Relaxed structures: C38H40Cl6N6O2S2

Hydrostatic pressure was applied to C38H40Cl6N6O2S2. The atoms and the lattice relaxed at each pressure.

C38H40Cl6N6O2S2 (P-1), at 0.5 GPa, relaxed in rVV10 (our DFT code) (doubtful):
{"group": "P-1", "cell": {"a": 8.056, "b": 9.645, "c": 13.83, "alpha": 98.11, "beta": 105.62, "gamma": 107.08}, "sites": [["C", "2i", 0.0171, 0.9083, 0.3891], ["C", "2i", 0.0591, 0.1077, 0.2939], ["C", "2i", 0.0611, 0.2804, 0.5256], ["C", "2i", 0.0792, 0.8212, 0.4561], ["C", "2i", 0.1288, 0.0228, 0.3588], ["C", "2i", 0.1703, 0.2292, 0.0364], ["C", "2i", 0.1819, 0.1555, 0.9341], ["C", "2i", 0.2357, 0.4725, 0.164], ["C", "2i", 0.2391, 0.2773, 0.5766], ["C", "2i", 0.2411, 0.7273, 0.1301], ["C", "2i", 0.2428, 0.4003, 0.0598], ["C", "2i", 0.2461, 0.6429, 0.7862], ["C", "2i", 0.2951, 0.5254, 0.4231], ["C", "2i", 0.3224, 0.0664, 0.3979], ["C", "2i", 0.3375, 0.6424, 0.199], ["C", "2i", 0.3534, 0.8925, 0.1465], ["C", "2i", 0.3544, 0.7048, 0.3118], ["C", "2i", 0.3997, 0.368, 0.5661], ["C", "2i", 0.41, 0.4682, 0.4974], ["Cl", "2i", 0.2332, 0.4595, 0.8023], ["Cl", "2i", 0.3558, 0.6936, 0.6935], ["Cl", "2i", 0.3617, 0.7774, 0.9067], ["H", "2i", 0.0272, 0.1892, 0.0363], ["H", "2i", 0.0425, 0.3577, 0.4768], ["H", "2i", 0.088, 0.1752, 0.8676], ["H", "2i", 0.0913, 0.4476, 0.1608], ["H", "2i", 0.1066, 0.6436, 0.7571], ["H", "2i", 0.1091, 0.7163, 0.1431], ["H", "2i", 0.1452, 0.0341, 0.9234], ["H", "2i", 0.1639, 0.4372, 0.9968], ["H", "2i", 0.206, 0.671, 0.0488], ["H", "2i", 0.2167, 0.6959, 0.3147], ["H", "2i", 0.2241, 0.8371, 0.4895], ["H", "2i", 0.2497, 0.1935, 0.1001], ["H", "2i", 0.2788, 0.9445, 0.0927], ["H", "2i", 0.2959, 0.4186, 0.2225], ["H", "2i", 0.3218, 0.2008, 0.9305], ["H", "2i", 0.3858, 0.9584, 0.225], ["H", "2i", 0.3861, 0.439, 0.0598], ["H", "2i", 0.4412, 0.8233, 0.3404], ["H", "2i", 0.4765, 0.6642, 0.1933], ["H", "2i", 0.4852, 0.9057, 0.1331], ["N", "2i", 0.0061, 0.1804, 0.241], ["N", "2i", 0.4212, 0.6236, 0.3867], ["N", "2i", 0.4826, 0.1064, 0.4303], ["O", "2i", 0.1292, 0.5033, 0.3941], ["S", "2i", 0.2222, 0.1411, 0.65]]}

C38H40Cl6N6O2S2 (P-1), at 0.5 GPa, relaxed in r2SCAN+D3(BJ) (our DFT code):
{"group": "P-1", "cell": {"a": 8.086, "b": 9.702, "c": 13.779, "alpha": 98.09, "beta": 105.82, "gamma": 107.68}, "sites": [["C", "2i", 0.0149, 0.9062, 0.3904], ["C", "2i", 0.057, 0.1059, 0.2974], ["C", "2i", 0.0636, 0.2819, 0.5257], ["C", "2i", 0.0765, 0.8194, 0.4565], ["C", "2i", 0.1262, 0.0208, 0.3609], ["C", "2i", 0.1682, 0.2318, 0.037], ["C", "2i", 0.1779, 0.1597, 0.9343], ["C", "2i", 0.2361, 0.4726, 0.1653], ["C", "2i", 0.2403, 0.2785, 0.5763], ["C", "2i", 0.2411, 0.4016, 0.0608], ["C", "2i", 0.2434, 0.7244, 0.132], ["C", "2i", 0.2441, 0.6441, 0.7856], ["C", "2i", 0.2968, 0.526, 0.4239], ["C", "2i", 0.319, 0.065, 0.3997], ["C", "2i", 0.339, 0.6411, 0.2006], ["C", "2i", 0.3559, 0.8886, 0.149], ["C", "2i", 0.3566, 0.7031, 0.3132], ["C", "2i", 0.4002, 0.3689, 0.5658], ["C", "2i", 0.4105, 0.4685, 0.4976], ["Cl", "2i", 0.2302, 0.4629, 0.8004], ["Cl", "2i", 0.3518, 0.6952, 0.6936], ["Cl", "2i", 0.3603, 0.7765, 0.9062], ["H", "2i", 0.0263, 0.1914, 0.0371], ["H", "2i", 0.0464, 0.3591, 0.4777], ["H", "2i", 0.0835, 0.1785, 0.8684], ["H", "2i", 0.0929, 0.4474, 0.1623], ["H", "2i", 0.1054, 0.644, 0.7567], ["H", "2i", 0.1125, 0.7122, 0.1448], ["H", "2i", 0.142, 0.0395, 0.9232], ["H", "2i", 0.1617, 0.4374, 0.9982], ["H", "2i", 0.2079, 0.6685, 0.0507], ["H", "2i", 0.2199, 0.6933, 0.3159], ["H", "2i", 0.2206, 0.8353, 0.4892], ["H", "2i", 0.2479, 0.1971, 0.1003], ["H", "2i", 0.2818, 0.9396, 0.0954], ["H", "2i", 0.2962, 0.4193, 0.2233], ["H", "2i", 0.3165, 0.2065, 0.9307], ["H", "2i", 0.3832, 0.441, 0.0606], ["H", "2i", 0.3885, 0.9537, 0.2275], ["H", "2i", 0.4434, 0.8208, 0.3421], ["H", "2i", 0.4767, 0.6629, 0.1949], ["H", "2i", 0.4865, 0.9026, 0.1358], ["N", "2i", 0.0041, 0.1785, 0.2461], ["N", "2i", 0.4224, 0.6229, 0.3877], ["N", "2i", 0.4782, 0.1056, 0.4317], ["O", "2i", 0.133, 0.5047, 0.3955], ["S", "2i", 0.2223, 0.1433, 0.6484]]}

C38H40Cl6N6O2S2 (P-1), at 1 GPa, relaxed in rVV10 (our DFT code) (doubtful):
{"group": "P-1", "cell": {"a": 7.981, "b": 9.5, "c": 13.714, "alpha": 98.19, "beta": 105.51, "gamma": 106.37}, "sites": [["C", "2i", 0.0172, 0.9104, 0.388], ["C", "2i", 0.0609, 0.2793, 0.5254], ["C", "2i", 0.0635, 0.1102, 0.2899], ["C", "2i", 0.0797, 0.8225, 0.4561], ["C", "2i", 0.1303, 0.0247, 0.3572], ["C", "2i", 0.1806, 0.2302, 0.0338], ["C", "2i", 0.1966, 0.158, 0.9311], ["C", "2i", 0.2335, 0.7308, 0.128], ["C", "2i", 0.238, 0.4743, 0.1622], ["C", "2i", 0.2396, 0.2753, 0.5773], ["C", "2i", 0.2452, 0.644, 0.7861], ["C", "2i", 0.2455, 0.403, 0.0567], ["C", "2i", 0.2935, 0.5255, 0.422], ["C", "2i", 0.3245, 0.0675, 0.3979], ["C", "2i", 0.3352, 0.6461, 0.1968], ["C", "2i", 0.3425, 0.8979, 0.1437], ["C", "2i", 0.3522, 0.7083, 0.3106], ["C", "2i", 0.4005, 0.3668, 0.5667], ["C", "2i", 0.4096, 0.4678, 0.4973], ["Cl", "2i", 0.2372, 0.459, 0.802], ["Cl", "2i", 0.3539, 0.6969, 0.6923], ["Cl", "2i", 0.3587, 0.7793, 0.9072], ["H", "2i", 0.0371, 0.1863, 0.0336], ["H", "2i", 0.0422, 0.3575, 0.476], ["H", "2i", 0.0932, 0.4473, 0.1601], ["H", "2i", 0.097, 0.1729, 0.8638], ["H", "2i", 0.1014, 0.7187, 0.1426], ["H", "2i", 0.1039, 0.6437, 0.7573], ["H", "2i", 0.1621, 0.4389, 0.9938], ["H", "2i", 0.1701, 0.0362, 0.9218], ["H", "2i", 0.1975, 0.674, 0.046], ["H", "2i", 0.2138, 0.7004, 0.314], ["H", "2i", 0.2253, 0.8379, 0.4898], ["H", "2i", 0.2635, 0.1962, 0.0984], ["H", "2i", 0.2653, 0.9499, 0.0895], ["H", "2i", 0.3023, 0.4204, 0.2207], ["H", "2i", 0.3354, 0.2098, 0.9266], ["H", "2i", 0.3741, 0.9645, 0.2227], ["H", "2i", 0.3886, 0.4448, 0.0555], ["H", "2i", 0.439, 0.8276, 0.3395], ["H", "2i", 0.4747, 0.6698, 0.19], ["H", "2i", 0.4752, 0.9122, 0.13], ["N", "2i", 0.015, 0.1839, 0.2347], ["N", "2i", 0.4195, 0.6249, 0.3855], ["N", "2i", 0.4852, 0.1073, 0.4314], ["O", "2i", 0.1264, 0.5032, 0.3925], ["S", "2i", 0.2231, 0.1377, 0.6515]]}

C38H40Cl6N6O2S2 (P-1), at 1 GPa, relaxed in r2SCAN+D3(BJ) (our DFT code):
{"group": "P-1", "cell": {"a": 7.998, "b": 9.554, "c": 13.649, "alpha": 98.26, "beta": 105.65, "gamma": 106.97}, "sites": [["C", "2i", 0.0154, 0.9085, 0.389], ["C", "2i", 0.0614, 0.109, 0.2935], ["C", "2i", 0.0629, 0.2807, 0.5258], ["C", "2i", 0.0776, 0.8207, 0.4562], ["C", "2i", 0.1282, 0.023, 0.359], ["C", "2i", 0.1775, 0.2322, 0.0347], ["C", "2i", 0.1916, 0.161, 0.9316], ["C", "2i", 0.236, 0.7283, 0.13], ["C", "2i", 0.2371, 0.4743, 0.1635], ["C", "2i", 0.2407, 0.2764, 0.5771], ["C", "2i", 0.2426, 0.4036, 0.0577], ["C", "2i", 0.2441, 0.6445, 0.7858], ["C", "2i", 0.2948, 0.5262, 0.4229], ["C", "2i", 0.3218, 0.0663, 0.3994], ["C", "2i", 0.3362, 0.6447, 0.1985], ["C", "2i", 0.346, 0.8943, 0.1466], ["C", "2i", 0.3538, 0.7066, 0.3122], ["C", "2i", 0.4009, 0.3675, 0.5665], ["C", "2i", 0.41, 0.4681, 0.4975], ["Cl", "2i", 0.2357, 0.462, 0.8008], ["Cl", "2i", 0.3509, 0.6976, 0.6926], ["Cl", "2i", 0.3582, 0.7784, 0.9071], ["H", "2i", 0.035, 0.1881, 0.0349], ["H", "2i", 0.0455, 0.3588, 0.4771], ["H", "2i", 0.0917, 0.175, 0.8647], ["H", "2i", 0.0932, 0.4475, 0.1615], ["H", "2i", 0.1036, 0.6433, 0.7572], ["H", "2i", 0.1049, 0.7156, 0.1445], ["H", "2i", 0.1586, 0.4381, 0.995], ["H", "2i", 0.1652, 0.0405, 0.922], ["H", "2i", 0.1994, 0.6718, 0.048], ["H", "2i", 0.2162, 0.6975, 0.3153], ["H", "2i", 0.2225, 0.8362, 0.4892], ["H", "2i", 0.2609, 0.1996, 0.099], ["H", "2i", 0.2697, 0.9456, 0.0927], ["H", "2i", 0.3007, 0.421, 0.2216], ["H", "2i", 0.3294, 0.2136, 0.9271], ["H", "2i", 0.3785, 0.96, 0.2257], ["H", "2i", 0.3846, 0.4461, 0.0561], ["H", "2i", 0.4405, 0.8253, 0.3417], ["H", "2i", 0.4747, 0.6681, 0.1919], ["H", "2i", 0.4776, 0.9087, 0.1327], ["N", "2i", 0.0122, 0.1829, 0.2402], ["N", "2i", 0.4204, 0.6243, 0.3867], ["N", "2i", 0.4818, 0.1066, 0.4324], ["O", "2i", 0.1297, 0.5049, 0.3941], ["S", "2i", 0.223, 0.1398, 0.6501]]}

C38H40Cl6N6O2S2 (P-1), at 2 GPa, relaxed in LDA (CP2K):
{"group": "P-1", "cell": {"a": 7.67, "b": 9.132, "c": 13.206, "alpha": 98.64, "beta": 105.46, "gamma": 104.63}, "sites": [["C", "2i", 0.0134, 0.9176, 0.3858], ["C", "2i", 0.06, 0.2749, 0.5243], ["C", "2i", 0.0639, 0.1177, 0.281], ["C", "2i", 0.0816, 0.8287, 0.4564], ["C", "2i", 0.1284, 0.0321, 0.3534], ["C", "2i", 0.1911, 0.2333, 0.0268], ["C", "2i", 0.2161, 0.1611, 0.9232], ["C", "2i", 0.2206, 0.7401, 0.1228], ["C", "2i", 0.2354, 0.4797, 0.1577], ["C", "2i", 0.2427, 0.2685, 0.5782], ["C", "2i", 0.2459, 0.4087, 0.0495], ["C", "2i", 0.2478, 0.6424, 0.7851], ["C", "2i", 0.2862, 0.5251, 0.4202], ["C", "2i", 0.3253, 0.0722, 0.3967], ["C", "2i", 0.3276, 0.9092, 0.1377], ["C", "2i", 0.3277, 0.6537, 0.1929], ["C", "2i", 0.3404, 0.7149, 0.3087], ["C", "2i", 0.4043, 0.3627, 0.5674], ["C", "2i", 0.4079, 0.4664, 0.497], ["Cl", "2i", 0.2448, 0.4533, 0.7984], ["Cl", "2i", 0.354, 0.6993, 0.6884], ["Cl", "2i", 0.361, 0.7773, 0.9095], ["H", "2i", 0.0401, 0.3567, 0.4726], ["H", "2i", 0.0441, 0.1845, 0.0269], ["H", "2i", 0.0841, 0.7285, 0.1384], ["H", "2i", 0.0863, 0.4506, 0.1569], ["H", "2i", 0.0998, 0.6435, 0.757], ["H", "2i", 0.1089, 0.1697, 0.8518], ["H", "2i", 0.1569, 0.4451, 0.984], ["H", "2i", 0.1818, 0.6803, 0.0375], ["H", "2i", 0.1954, 0.7052, 0.3115], ["H", "2i", 0.2029, 0.0368, 0.915], ["H", "2i", 0.2335, 0.8447, 0.4914], ["H", "2i", 0.2464, 0.9652, 0.0825], ["H", "2i", 0.2788, 0.2011, 0.0954], ["H", "2i", 0.3041, 0.4237, 0.2183], ["H", "2i", 0.3563, 0.2206, 0.9179], ["H", "2i", 0.3627, 0.9792, 0.2199], ["H", "2i", 0.3921, 0.4546, 0.0471], ["H", "2i", 0.4248, 0.8385, 0.34], ["H", "2i", 0.4643, 0.9229, 0.1221], ["H", "2i", 0.4723, 0.6786, 0.1861], ["N", "2i", 0.0195, 0.1921, 0.2204], ["N", "2i", 0.4112, 0.6287, 0.384], ["N", "2i", 0.4902, 0.1095, 0.4326], ["O", "2i", 0.1138, 0.501, 0.3889], ["S", "2i", 0.231, 0.129, 0.6542]]}
